Crystal record: BaVCrO4 (Pmmn)

The starting structure is that of SrCr2O4 (Pmmn), with the Cr on one of its sites replaced by V, and Sr replaced by Ba.

VASP relaxed the atoms and the lattice in PBE+U, with PBE PAW potentials (O, V_pv, Cr_pv, Ba_sv_GW), a 520 eV cutoff, Gaussian smearing of 0.05 eV, U = 3.25 eV on V d, U = 3.7 eV on Cr d and 4×2×4 k-points along the computed cell's own vectors. r2SCAN was run once at that geometry, with no U, from the same starting spins. Its potential for Cr has the 3p shell in the core. The spins are collinear and spin–orbit coupling is left out, so no moment has an orbital part. An atom's moment is the part within a sphere round it, so the atoms' moments needn't add up to the cell's. In a test, such moments on V to Ni lay typically 0.2 to 0.4 μB from measured ordered moments. In a test, a search of spin orders like the one below ended with antiparallel spins for three in four known antiferromagnets, and with parallel ones for seven in eight ferromagnets.

Computing times, on virtual CPUs of a shared Intel Xeon server
Method | k-points | Work | Runs | Total CPU time
PBE+U (VASP) | 4×2×4 | 1 cell of 28 atoms, relaxed | 7 | 28 h
r2SCAN (VASP) | 4×2×4 | 1 cell of 28 atoms, fixed geometry | 1 | 2.9 h
A total includes any relaxation, mostly from another method's geometry, and further runs for band edges, spin states, other properties or references, whose cells and meshes can differ.

The PBE+U formation energy is against the pure elements, each relaxed by the same method but with no U on V or Cr. It includes the fitted corrections of Wang et al. (2021) that the Materials Project uses: −0.687 eV for each O, −1.700 eV for each V and −1.999 eV for each Cr. In a test on known compounds, such values lay typically 0.05 eV per atom from measured enthalpies, and over 0.18 in one case of ten. It doesn't show whether the crystal is stable against other compounds.

The crystal is orthorhombic (Pmmn). Its 28-atom cell in fractional coordinates:
a, b, c = 6.069, 12.379, 5.302 Å; α, β, γ = 90°, 90°, 90°
O 0.5 0.1613 0.3331
O 0.5 0.8387 0.3331
O 0 0.3387 0.6669
O 0 0.6613 0.6669
O 0.5 0.3294 0.6693
O 0.5 0.6706 0.6693
O 0 0.1706 0.3307
O 0 0.8294 0.3307
O 0.2532 0.3399 0.1572
O 0.7468 0.6601 0.1572
O 0.7532 0.1601 0.8428
O 0.2468 0.8399 0.8428
O 0.2468 0.1601 0.8428
O 0.7532 0.8399 0.8428
O 0.7468 0.3399 0.1572
O 0.2532 0.6601 0.1572
V 0.25 0.25 0.5
V 0.75 0.25 0.5
V 0.75 0.75 0.5
V 0.25 0.75 0.5
Cr 0.5 0.7562 0.0057
Cr 0 0.7438 0.9943
Cr 0.5 0.2438 0.0057
Cr 0 0.2562 0.9943
Ba 0 0.5 0.3554
Ba 0.5 0 0.6446
Ba 0 0 0.061
Ba 0.5 0.5 0.939

Spin moments in μB, in the same order of atoms:
PBE+U: 0.00 0.00 0.00 0.00 −0.01 0.01 −0.01 0.01 0.02 −0.02 0.02 −0.02 0.02 −0.02 0.02 −0.02 1.86 1.86 −1.86 −1.86 2.92 2.92 −2.92 −2.92 0.00 0.00 0.00 0.00
r2SCAN: −0.01 0.01 −0.01 0.01 −0.02 0.02 −0.02 0.02 0.01 −0.01 0.01 −0.01 0.01 −0.01 0.01 −0.01 1.79 1.79 −1.79 −1.79 2.83 2.83 −2.83 −2.83 0.00 0.00 0.00 0.00

Net spin moment of the 28-atom cell: PBE+U gives 0.00 μB, r2SCAN gives 0.00 μB
Formation energy: PBE+U gives −2.683 eV/atom
Volume: PBE+U gives 14.23 Å³ per atom

In PBE+U the state given has antiparallel spins that cancel, and a gap at the computed k-points. Its spins started with sizes of 3 μB on V and 4 μB on Cr. The crystal was first relaxed from a start with parallel spins, and two other patterns of signs were then tried at that geometry. The lower lay 8 meV per atom of Cr or V below the first state, so it was relaxed in its turn and is the one given. The first had parallel spins, with a net moment of 20.00 μB for this cell. So small a difference leaves the true order open. The relaxation kept the symmetry of the atoms and their starting spins. Any distortions of under 0.02 Å were then averaged out.